Relaxed structures: Sn2TaSe4Te2

Biaxial strain was applied to Sn2TaSe4Te2 in the (001) plane. Positive strain is tensile. Indices refer to the conventional cell of the ordered crystal (C2/m). The atoms and the rest of the lattice relaxed, so that the only stress is the imposed one.

Sn2TaSe4Te2 (C2/m), relaxed in LDA (SIESTA):
{"group": "C2/m", "cell": {"a": 13.469, "b": 3.695, "c": 9.346, "beta": 99.08}, "sites": [["Se", "4i", 0.0349, 0.5, 0.3209], ["Se", "4i", 0.129, 0, 0.0522], ["Sn", "4i", 0.1616, 0.5, 0.8559], ["Ta", "2c", 0, 0, 0.5], ["Te", "4i", 0.2, 0, 0.6151]]}

Sn2TaSe4Te2 (C2/m), -1% biaxial strain in the (001) plane, relaxed in rVV10 (our DFT code):
{"group": "C2/m", "cell": {"a": 13.905, "b": 3.781, "c": 9.738, "beta": 99.22}, "sites": [["Se", "4i", 0.0324, 0.5, 0.3242], ["Se", "4i", 0.1296, 0, 0.0442], ["Sn", "4i", 0.1657, 0.5, 0.8552], ["Ta", "2c", 0, 0, 0.5], ["Te", "4i", 0.1995, 0, 0.6137]]}

Sn2TaSe4Te2 (C2/m), -1% biaxial strain in the (001) plane, relaxed in r2SCAN+D3(BJ) (our DFT code):
{"group": "C2/m", "cell": {"a": 14.207, "b": 3.714, "c": 9.607, "beta": 103.92}, "sites": [["Se", "4i", 0.0261, 0.5, 0.3221], ["Se", "4i", 0.1357, 0, 0.0302], ["Sn", "4i", 0.1656, 0.5, 0.846], ["Ta", "2c", 0, 0, 0.5], ["Te", "4i", 0.1985, 0, 0.6237]]}

Sn2TaSe4Te2 (C2/m), -1% biaxial strain in the (001) plane, relaxed in HSE06+D3(BJ) (our DFT code):
{"group": "C2/m", "cell": {"a": 13.662, "b": 3.648, "c": 9.292, "beta": 101.76}, "sites": [["Se", "4i", 0.031, 0.5, 0.3163], ["Se", "4i", 0.1329, 0, 0.0396], ["Sn", "4i", 0.1627, 0.5, 0.8483], ["Ta", "2c", 0, 0, 0.5], ["Te", "4i", 0.2017, 0, 0.6211]]}

Sn2TaSe4Te2 (C2/m), -1% biaxial strain in the (001) plane, relaxed in LDA (SIESTA):
{"group": "C2/m", "cell": {"a": 13.334, "b": 3.658, "c": 9.439, "beta": 98.99}, "sites": [["Se", "4i", 0.0363, 0.5, 0.3222], ["Se", "4i", 0.1276, 0, 0.0525], ["Sn", "4i", 0.1613, 0.5, 0.8568], ["Ta", "2c", 0, 0, 0.5], ["Te", "4i", 0.201, 0, 0.617]]}

Sn2TaSe4Te2 (C2/m), -0.5% biaxial strain in the (001) plane, relaxed in rVV10 (our DFT code):
{"group": "C2/m", "cell": {"a": 13.975, "b": 3.801, "c": 9.686, "beta": 99.27}, "sites": [["Se", "4i", 0.0316, 0.5, 0.3234], ["Se", "4i", 0.1303, 0, 0.0441], ["Sn", "4i", 0.1657, 0.5, 0.8547], ["Ta", "2c", 0, 0, 0.5], ["Te", "4i", 0.199, 0, 0.6126]]}

Sn2TaSe4Te2 (C2/m), -0.5% biaxial strain in the (001) plane, relaxed in r2SCAN+D3(BJ) (our DFT code):
{"group": "C2/m", "cell": {"a": 14.278, "b": 3.732, "c": 9.565, "beta": 103.9}, "sites": [["Se", "4i", 0.0255, 0.5, 0.3215], ["Se", "4i", 0.1366, 0, 0.0306], ["Sn", "4i", 0.1657, 0.5, 0.8458], ["Ta", "2c", 0, 0, 0.5], ["Te", "4i", 0.1977, 0, 0.6227]]}

Sn2TaSe4Te2 (C2/m), -0.5% biaxial strain in the (001) plane, relaxed in HSE06+D3(BJ) (our DFT code):
{"group": "C2/m", "cell": {"a": 13.73, "b": 3.666, "c": 9.26, "beta": 101.8}, "sites": [["Se", "4i", 0.0304, 0.5, 0.316], ["Se", "4i", 0.1336, 0, 0.0397], ["Sn", "4i", 0.1627, 0.5, 0.8481], ["Ta", "2c", 0, 0, 0.5], ["Te", "4i", 0.2009, 0, 0.6205]]}

Sn2TaSe4Te2 (C2/m), -0.5% biaxial strain in the (001) plane, relaxed in LDA (SIESTA):
{"group": "C2/m", "cell": {"a": 13.402, "b": 3.677, "c": 9.393, "beta": 99.05}, "sites": [["Se", "4i", 0.0356, 0.5, 0.3216], ["Se", "4i", 0.1283, 0, 0.0524], ["Sn", "4i", 0.1614, 0.5, 0.8564], ["Ta", "2c", 0, 0, 0.5], ["Te", "4i", 0.2005, 0, 0.6161]]}

Sn2TaSe4Te2 (C2/m), +0.5% biaxial strain in the (001) plane, relaxed in rVV10 (our DFT code):
{"group": "C2/m", "cell": {"a": 14.115, "b": 3.839, "c": 9.583, "beta": 99.36}, "sites": [["Se", "4i", 0.03, 0.5, 0.3217], ["Se", "4i", 0.1318, 0, 0.0442], ["Sn", "4i", 0.1656, 0.5, 0.8537], ["Ta", "2c", 0, 0, 0.5], ["Te", "4i", 0.1979, 0, 0.6106]]}

Sn2TaSe4Te2 (C2/m), +0.5% biaxial strain in the (001) plane, relaxed in r2SCAN+D3(BJ) (our DFT code):
{"group": "C2/m", "cell": {"a": 14.42, "b": 3.77, "c": 9.493, "beta": 103.93}, "sites": [["Se", "4i", 0.0241, 0.5, 0.3205], ["Se", "4i", 0.1382, 0, 0.0314], ["Sn", "4i", 0.1658, 0.5, 0.8453], ["Ta", "2c", 0, 0, 0.5], ["Te", "4i", 0.196, 0, 0.6211]]}

Sn2TaSe4Te2 (C2/m), +0.5% biaxial strain in the (001) plane, relaxed in HSE06+D3(BJ) (our DFT code):
{"group": "C2/m", "cell": {"a": 13.868, "b": 3.703, "c": 9.192, "beta": 101.85}, "sites": [["Se", "4i", 0.0292, 0.5, 0.3152], ["Se", "4i", 0.1351, 0, 0.0402], ["Sn", "4i", 0.1629, 0.5, 0.8478], ["Ta", "2c", 0, 0, 0.5], ["Te", "4i", 0.1993, 0, 0.619]]}

Sn2TaSe4Te2 (C2/m), +0.5% biaxial strain in the (001) plane, relaxed in LDA (SIESTA):
{"group": "C2/m", "cell": {"a": 13.536, "b": 3.713, "c": 9.298, "beta": 99.08}, "sites": [["Se", "4i", 0.0342, 0.5, 0.3202], ["Se", "4i", 0.1298, 0, 0.0524], ["Sn", "4i", 0.1616, 0.5, 0.8557], ["Ta", "2c", 0, 0, 0.5], ["Te", "4i", 0.1993, 0, 0.6141]]}

Sn2TaSe4Te2 (C2/m), +1% biaxial strain in the (001) plane, relaxed in rVV10 (our DFT code):
{"group": "C2/m", "cell": {"a": 14.185, "b": 3.858, "c": 9.534, "beta": 99.4}, "sites": [["Se", "4i", 0.0292, 0.5, 0.321], ["Se", "4i", 0.1327, 0, 0.0443], ["Sn", "4i", 0.1655, 0.5, 0.8533], ["Ta", "2c", 0, 0, 0.5], ["Te", "4i", 0.1972, 0, 0.6097]]}

Sn2TaSe4Te2 (C2/m), +1% biaxial strain in the (001) plane, relaxed in r2SCAN+D3(BJ) (our DFT code):
{"group": "C2/m", "cell": {"a": 14.491, "b": 3.789, "c": 9.455, "beta": 103.94}, "sites": [["Se", "4i", 0.0235, 0.5, 0.3199], ["Se", "4i", 0.139, 0, 0.032], ["Sn", "4i", 0.1658, 0.5, 0.8452], ["Ta", "2c", 0, 0, 0.5], ["Te", "4i", 0.1952, 0, 0.6203]]}

Sn2TaSe4Te2 (C2/m), +1% biaxial strain in the (001) plane, relaxed in HSE06+D3(BJ) (our DFT code):
{"group": "C2/m", "cell": {"a": 13.936, "b": 3.721, "c": 9.159, "beta": 101.88}, "sites": [["Se", "4i", 0.0287, 0.5, 0.3148], ["Se", "4i", 0.1361, 0, 0.0409], ["Sn", "4i", 0.1627, 0.5, 0.8478], ["Ta", "2c", 0, 0, 0.5], ["Te", "4i", 0.1985, 0, 0.6185]]}

Sn2TaSe4Te2 (C2/m), +1% biaxial strain in the (001) plane, relaxed in LDA (SIESTA):
{"group": "C2/m", "cell": {"a": 13.603, "b": 3.732, "c": 9.252, "beta": 99.1}, "sites": [["Se", "4i", 0.0335, 0.5, 0.3196], ["Se", "4i", 0.1305, 0, 0.0525], ["Sn", "4i", 0.1617, 0.5, 0.8553], ["Ta", "2c", 0, 0, 0.5], ["Te", "4i", 0.1987, 0, 0.6132]]}

Sn2TaSe4Te2 (C2/m), +1% biaxial strain in the (001) plane, other dimensions held, relaxed in rVV10 (our DFT code):
{"group": "C2/m", "cell": {"a": 14.186, "b": 3.858, "c": 9.637, "beta": 99.38}, "sites": [["Se", "4i", 0.0291, 0.5, 0.3229], ["Se", "4i", 0.1324, 0, 0.0421], ["Sn", "4i", 0.1666, 0.5, 0.853], ["Ta", "2c", 0, 0, 0.5], ["Te", "4i", 0.1974, 0, 0.6097]]}

Sn2TaSe4Te2 (C2/m), +1% biaxial strain in the (001) plane, other dimensions held, relaxed in r2SCAN+D3(BJ) (our DFT code):
{"group": "C2/m", "cell": {"a": 14.492, "b": 3.789, "c": 9.526, "beta": 103.95}, "sites": [["Se", "4i", 0.0234, 0.5, 0.3212], ["Se", "4i", 0.1388, 0, 0.0303], ["Sn", "4i", 0.1662, 0.5, 0.845], ["Ta", "2c", 0, 0, 0.5], ["Te", "4i", 0.1953, 0, 0.6208]]}

Sn2TaSe4Te2 (C2/m), +1% biaxial strain in the (001) plane, other dimensions held, relaxed in HSE06+D3(BJ) (our DFT code):
{"group": "C2/m", "cell": {"a": 13.937, "b": 3.721, "c": 9.232, "beta": 101.95}, "sites": [["Se", "4i", 0.0284, 0.5, 0.3162], ["Se", "4i", 0.1358, 0, 0.0385], ["Sn", "4i", 0.1635, 0.5, 0.8471], ["Ta", "2c", 0, 0, 0.5], ["Te", "4i", 0.1987, 0, 0.6188]]}

Sn2TaSe4Te2 (C2/m), +1% biaxial strain in the (001) plane, other dimensions held, relaxed in LDA (SIESTA):
{"group": "C2/m", "cell": {"a": 13.604, "b": 3.732, "c": 9.347, "beta": 99.15}, "sites": [["Se", "4i", 0.0333, 0.5, 0.3213], ["Se", "4i", 0.1304, 0, 0.0501], ["Sn", "4i", 0.1625, 0.5, 0.8546], ["Ta", "2c", 0, 0, 0.5], ["Te", "4i", 0.1988, 0, 0.6134]]}
